Relaxed structures: MgCd6ZnSe8

One point defect at a time was put into MgCd6ZnSe8: Se vacancy (next to 3 Cd and 1 Mg); Zn-on-Cd antisite; H interstitial. The perfect cell has 32 atoms. Its lattice was held, and the atoms relaxed.

A neutral Se vacancy (next to 3 Cd and 1 Mg) in MgCd6ZnSe8 (I-4m2), 32-atom cell, relaxed in r2SCAN:
31
Lattice="6.0497 0 6.0497 6.0497 0 -6.0497 0 12.0994 0" pbc="T T T"
Mg 5.66 5.728 -5.66
Se 4.653 1.467 -4.653
Se 7.564 4.567 -4.525
Se 4.475 7.574 -4.475
Cd 3.075 0.011 -3.075
Cd 6.132 9.109 -3.073
Cd 6.009 3.049 -2.941
Cd 2.646 6.638 -2.646
Se 1.47 1.441 -1.47
Se 7.551 1.407 -1.501
Se 10.575 4.567 -1.514
Se 4.496 4.78 -1.495
Se 4.565 10.574 -1.518
Se 7.483 7.501 -1.434
Cd 2.85 8.797 -0.432
Cd 3.053 3.059 -0.066
Cd 9.123 9.109 -0.082
Cd 8.99 3.049 0.04
Mg 6.036 12.033 0.014
Zn 0.037 12.058 -0.037
Zn 5.998 6.05 0.052
Se 1.537 10.542 1.275
Se 4.634 7.606 1.416
Se 4.597 1.51 1.453
Se 7.568 10.574 1.485
Se 7.545 4.78 1.554
Cd 3.105 11.991 2.945
Cd 6.116 3.059 2.996
Cd 3.058 6.19 2.992
Cd 6.481 8.797 3.2
Se 4.775 10.542 4.513

A neutral Se vacancy (next to 3 Cd and 1 Mg) in MgCd6ZnSe8 (I-4m2), 32-atom cell, relaxed in PBEsol:
31
Lattice="6.0058 0 6.0058 6.0058 0 -6.0058 0 12.0116 0" pbc="T T T"
Mg 5.654 5.722 -5.654
Se 4.616 1.457 -4.616
Se 4.426 7.523 -4.426
Cd 3.051 0.01 -3.051
Cd 6.086 9.042 -3.052
Cd 5.963 3.036 -2.928
Cd 2.624 6.574 -2.624
Se 1.46 1.43 -1.46
Se 7.499 1.408 -1.493
Se 4.458 4.752 -1.489
Se 4.516 10.48 -1.511
Se 7.431 7.448 -1.425
Cd 2.813 8.719 -0.434
Cd 3.032 3.037 -0.069
Cd 9.058 9.042 -0.081
Cd 8.934 3.036 0.042
Mg 5.988 11.939 0.018
Zn 0.033 11.969 -0.033
Zn 5.953 6.009 0.053
Se 1.529 10.459 1.265
Se 4.601 7.565 1.404
Se 4.554 1.507 1.452
Se 1.518 4.529 1.519
Se 7.495 4.752 1.548
Se 7.516 10.48 1.49
Cd 3.078 11.903 2.928
Cd 6.075 3.037 2.973
Cd 3.041 6.152 2.965
Cd 6.44 8.719 3.193
Se 4.487 4.529 4.488
Se 4.741 10.459 4.477

A neutral Zn-on-Cd antisite in MgCd6ZnSe8 (I-4m2), 32-atom cell, relaxed in r2SCAN:
32
Lattice="6.0497 0 6.0497 6.0497 0 -6.0497 0 12.0994 0" pbc="T T T"
Se 4.571 7.53 -4.571
Cd 6.042 3.025 -3.025
Cd 6.054 9.075 -3.025
Se 7.53 1.446 -1.474
Se 10.619 4.573 -1.477
Se 4.571 10.619 -1.479
Se 4.606 4.646 -1.427
Se 7.489 7.493 -1.436
Cd 3.022 3.033 -0.004
Cd 9.072 3.017 0.004
Zn 6.05 6.09 0.037
Cd 3.027 9.066 0.004
Cd 9.077 9.083 -0.004
Mg 6.054 12.063 0.031
Se 10.655 1.403 1.427
Se 7.489 4.615 1.443
Se 1.439 10.656 1.436
Se 4.569 1.476 1.477
Se 1.481 4.604 1.474
Se 4.684 7.594 1.525
Se 7.453 10.515 1.558
Cd 6.051 3.025 3.025
Cd 3.052 6.086 3.02
Cd 9.047 6.082 3.037
Zn 6.059 9.075 3.025
Cd 3.052 12.063 3.03
Cd 9.047 12.067 3.013
Se 7.453 7.634 4.492
Se 4.684 10.555 4.525
Se 7.489 1.435 4.607
Mg 6.054 6.086 6.018
Zn 6.05 12.059 6.013

A neutral Zn-on-Cd antisite in MgCd6ZnSe8 (I-4m2), 32-atom cell, relaxed in PBEsol:
32
Lattice="6.0058 0 6.0058 6.0058 0 -6.0058 0 12.0116 0" pbc="T T T"
Se 4.531 7.48 -4.53
Cd 5.995 3.003 -3.003
Cd 6.012 9.009 -3.003
Se 7.483 1.445 -1.473
Se 10.536 4.533 -1.472
Se 4.531 10.537 -1.476
Se 4.57 4.609 -1.419
Se 7.436 7.439 -1.429
Cd 2.999 3.011 -0.006
Cd 9.005 2.995 0.006
Zn 6.004 6.044 0.036
Cd 3.005 9.002 0.007
Cd 9.011 9.015 -0.007
Mg 6.013 11.977 0.03
Se 10.576 1.397 1.419
Se 7.436 4.58 1.434
Se 1.43 10.578 1.429
Se 4.53 1.473 1.472
Se 1.477 4.561 1.473
Se 4.646 7.539 1.513
Se 7.408 10.433 1.551
Cd 6.009 3.003 3.003
Cd 3.03 6.043 2.998
Cd 8.981 6.035 3.016
Zn 6.013 9.009 3.003
Cd 3.03 11.975 3.008
Cd 8.981 11.982 2.99
Se 7.408 7.585 4.455
Se 4.646 10.479 4.493
Se 7.436 1.426 4.572
Mg 6.013 6.04 5.976
Zn 6.004 11.973 5.97

A neutral H interstitial in MgCd6ZnSe8 (I-4m2), 32-atom cell, relaxed in r2SCAN:
33
Lattice="6.0497 0 6.0497 6.0497 0 -6.0497 0 12.0994 0" pbc="T T T"
Se 7.475 4.503 -4.574
Cd 6.026 9.183 -3.167
Cd 6.001 2.978 -2.994
Se 7.822 7.784 -1.792
Se 7.503 1.441 -1.473
Se 4.562 10.575 -1.484
Se 10.604 4.503 -1.444
Se 4.566 4.582 -1.436
H 6.704 7.15 -0.674
Cd 3.002 2.988 -0.014
Cd 9.024 2.978 0.03
Mg 12.064 6.022 0.016
Cd 2.979 9.064 0.004
Cd 9.197 9.183 0.005
Mg 6.031 12.06 -0.001
Zn 5.841 5.934 0.189
Se 10.634 1.419 1.446
Se 1.443 10.749 1.361
Se 4.568 1.465 1.463
Se 7.466 4.582 1.464
Se 4.52 7.515 1.51
Se 10.59 7.509 1.49
Se 7.514 10.575 1.468
Cd 3.016 0 3.014
Cd 6.044 2.988 3.029
Cd 3.06 5.885 2.97
Cd 9.031 6.037 3.049
Cd 9.065 12.052 3.015
Cd 6.026 9.064 3.052
Se 7.509 1.435 4.571
Se 7.486 7.503 4.594
Se 4.669 10.749 4.588
Zn 6.059 0.085 6.021

A neutral H interstitial in MgCd6ZnSe8 (I-4m2), 32-atom cell, relaxed in PBEsol:
33
Lattice="6.0058 0 6.0058 6.0058 0 -6.0058 0 12.0116 0" pbc="T T T"
Se 7.429 4.467 -4.533
Cd 5.983 9.121 -3.144
Cd 5.96 2.952 -2.977
Se 7.753 7.729 -1.767
Se 7.457 1.438 -1.471
Se 4.52 10.496 -1.482
Se 4.527 4.538 -1.434
Se 10.519 4.467 -1.443
H 6.645 7.118 -0.659
Cd 2.976 2.965 -0.013
Cd 8.964 2.952 0.027
Mg 11.976 5.982 0.017
Cd 2.961 8.999 0.004
Cd 9.131 9.121 0.004
Mg 5.987 11.975 -0.001
Zn 5.793 5.854 0.194
Se 10.557 1.408 1.435
Se 1.438 10.667 1.353
Se 4.527 1.465 1.46
Se 7.421 4.538 1.46
Se 4.495 7.459 1.491
Se 10.504 7.465 1.488
Se 7.468 10.496 1.466
Cd 3.039 5.855 2.948
Cd 6 2.965 3.011
Cd 8.965 5.996 3.028
Cd 5.982 8.999 3.026
Cd 2.995 12.01 2.991
Cd 9.001 11.971 2.992
Se 7.456 1.424 4.536
Se 4.634 10.667 4.549
Se 7.439 7.459 4.553
Zn 6.016 0.08 5.976
